Relaxed structures: CsCaBr3

One point defect at a time was put into CsCaBr3: Br vacancy; Ca vacancy; Cs interstitial. The perfect cell has 30 atoms. Its lattice was held, and the atoms relaxed.

A neutral Br vacancy in CsCaBr3 (P63/mmc), 30-atom cell, spin-polarized, relaxed in r2SCAN:
{"group": "C2", "cell": {"a": 16.261, "b": 13.593, "c": 10.597, "beta": 103.36}, "sites": [["Br", "2a", 0, 0.582, 0], ["Br", "4c", 0.0843, 0.6613, 0.6647], ["Br", "4c", 0.0845, 0.1687, 0.6678], ["Br", "4c", 0.0849, 0.3357, 0.1673], ["Br", "4c", 0.0851, 0.8315, 0.1638], ["Br", "4c", 0.1628, 0.0848, 0.3357], ["Br", "4c", 0.1647, 0.9141, 0.8285], ["Br", "4c", 0.2486, 0.3358, 0.5011], ["Br", "4c", 0.2496, 0.6655, 0.9972], ["Ca", "4c", 0.0807, 0.2559, 0.4173], ["Ca", "4c", 0.0816, 0.7472, 0.9121], ["Ca", "4c", 0.2499, 0.7477, 0.7459], ["Cs", "2a", 0, 0.0841, 0], ["Cs", "2b", 0, 0.9178, 0.5], ["Cs", "4c", 0.1692, 0.4153, 0.836], ["Cs", "4c", 0.1814, 0.5857, 0.3213]]}

A neutral Br vacancy in CsCaBr3 (P63/mmc), 30-atom cell, spin-polarized, relaxed in PBEsol:
{"group": "C2", "cell": {"a": 16.081, "b": 13.352, "c": 10.451, "beta": 103.83}, "sites": [["Br", "2a", 0, 0.5805, 0], ["Br", "4c", 0.0834, 0.6599, 0.6635], ["Br", "4c", 0.0848, 0.3361, 0.1652], ["Br", "4c", 0.085, 0.1696, 0.6684], ["Br", "4c", 0.086, 0.8325, 0.1649], ["Br", "4c", 0.1624, 0.0836, 0.336], ["Br", "4c", 0.1643, 0.9156, 0.8278], ["Br", "4c", 0.2497, 0.3364, 0.5023], ["Br", "4c", 0.2499, 0.1648, 0.0011], ["Ca", "4c", 0.0812, 0.7472, 0.9117], ["Ca", "4c", 0.0814, 0.2564, 0.4166], ["Ca", "4c", 0.2494, 0.7473, 0.7458], ["Cs", "2a", 0, 0.0841, 0], ["Cs", "2b", 0, 0.9171, 0.5], ["Cs", "4c", 0.1694, 0.4157, 0.8366], ["Cs", "4c", 0.1817, 0.5853, 0.3204]]}

A neutral Ca vacancy in CsCaBr3 (P63/mmc), 30-atom cell, spin-polarized, relaxed in r2SCAN (doubtful: the cell's symmetry or starting geometry may have kept it from a lower structure):
{"group": "R-3", "cell": {"a": 13.593, "c": 21.362}, "sites": [["Br", "18f", 0.0002, 0.8353, 0.7591], ["Br", "18f", 0.0014, 0.8363, 0.4132], ["Br", "18f", 0.0015, 0.1719, 0.9252], ["Ca", "3b", 0, 0, 0.5], ["Ca", "6c", 0, 0, 0.1518], ["Ca", "6c", 0, 0, 0.3265], ["Cs", "18f", 0.0001, 0.6739, 0.9233]]}

A neutral Ca vacancy in CsCaBr3 (P63/mmc), 30-atom cell, spin-polarized, relaxed in PBEsol (doubtful: the cell's symmetry or starting geometry may have kept it from a lower structure):
{"group": "R-3", "cell": {"a": 13.352, "c": 21.169}, "sites": [["Br", "18f", 0.0007, 0.8343, 0.759], ["Br", "18f", 0.001, 0.8348, 0.4131], ["Br", "18f", 0.0014, 0.1742, 0.9241], ["Ca", "3b", 0, 0, 0.5], ["Ca", "6c", 0, 0, 0.1515], ["Ca", "6c", 0, 0, 0.3265], ["Cs", "18f", 0.0011, 0.6774, 0.9233]]}
